Crystal record: BTaC2 (R3m)

This crystal was modelled from BVC2 (R3m; itself made from SiC by substitution) by replacing V by Ta.

Our DFT code relaxed the cell in PBE, with our DFT code's soft PAW datasets, plane waves to 420 eV, Gaussian smearing of 0.1 eV. That geometry also served for the hybrid HSEsol+SOC (our DFT code). A copy was also relaxed with the machine-learned potential MACE-MPA-0.

Computing times, on virtual CPUs of a shared Intel Xeon (Granite Rapids) server
Method | k-points | One run
PBE (our DFT code) | 15×15×15 | 92 s on 1 CPU
r2SCAN (VASP) | 15×15×15 | not given
HSEsol+SOC (our DFT code) | 8×8×8 | 5.7 min on 4 CPUs
MACE-MPA-0 | n/a | under 1 s on 1 CPU
One run is the wall time to compute the 4-atom cell from scratch, at fixed geometry with those k-points, plus any analysis of its bands, orbitals and charges, which differs between methods.

A machine-learned potential finds that this structure, once disturbed, distorts and gains at least 439 meV per atom. The formation energy's elemental references include diamond-cubic C.

data_BTaC2
_symmetry_space_group_name_H-M 'R3m'
_symmetry_Int_Tables_number 160
_cell_length_a 3.091
_cell_length_b 3.091
_cell_length_c 15.246
_cell_angle_alpha 90
_cell_angle_beta 90
_cell_angle_gamma 120
loop_
_atom_site_label
_atom_site_fract_x
_atom_site_fract_y
_atom_site_fract_z
B1 0 0 0.6278
C1 0 0 0.9865
C2 0 0 0.5177
Ta1 0 0 0.1181

Ta has 4 C at 2.01 to 2.05 Å; B has 4 C at 1.68 to 1.83 Å.

Band gap (eV): PBE gives 0.09, HSEsol+SOC gives 0.42
Formation energy (eV/atom): PBE gives 0.515, MACE-MPA-0 gives 0.469
Volume per atom (Å³): PBE gives 10.51, MACE-MPA-0 gives 9.76
Highest TO phonon at Γ (cm⁻¹): PBE gives 796, MACE-MPA-0 gives 702

At 0 K, PBE finds no imaginary vibration at the zone centre, though MACE-MPA-0 finds it unstable, with imaginary vibration at the zone centre (down to 90i cm⁻¹). In PBE it is unstable against its elements.